Relaxed structures: ZrTiTe4

Sheets with different numbers of (100) layers were taken from layered ZrTiTe4, stacked as in the bulk. Indices refer to the conventional cell of the ordered crystal (P2/m). On the hexagonal axes of the simpler crystal in which Zr and Ti aren't told apart, (100) is of the type {0001}. Each sheet stands free in vacuum, and its atoms and in-plane lattice relaxed.

ZrTiTe4 (P2/m), relaxed in PBE+D3(BJ) (GPAW):
{"group": "P2/m", "cell": {"a": 6.426, "b": 3.773, "c": 6.57, "beta": 90.14}, "sites": [["Te", "2m", 0.2814, 0, 0.3236], ["Te", "2n", 0.2713, 0.5, 0.8435], ["Ti", "1a", 0, 0, 0], ["Zr", "1f", 0, 0.5, 0.5]]}

A sheet of ZrTiTe4 (P2/m), 1 layer, relaxed in PBE+D3(BJ) (GPAW):
6
Lattice="3.7713 0 0 0 6.5777 0 0 0 16.6" pbc="T T F"
Te 1.886 1.036 6.534
Te 0 4.463 6.478
Ti 0 0 8.3
Zr 1.886 3.289 8.3
Te 0 2.115 10.122
Te 1.886 5.542 10.066

A sheet of ZrTiTe4 (P2/m), 2 layers, relaxed in PBE+D3(BJ) (GPAW):
12
Lattice="3.7642 0 0 0 6.5685 0 0 0 23.0937" pbc="T T F"
Te 1.882 1.033 6.53
Te 0 4.468 6.471
Ti 0 0.011 8.314
Zr 1.882 3.287 8.293
Te 0 2.13 10.111
Te 1.882 5.534 10.05
Te 1.882 1.015 13.043
Te 0 4.419 12.983
Zr 1.882 3.262 14.8
Ti 0 6.538 14.779
Te 0 2.081 16.623
Te 1.882 5.516 16.564
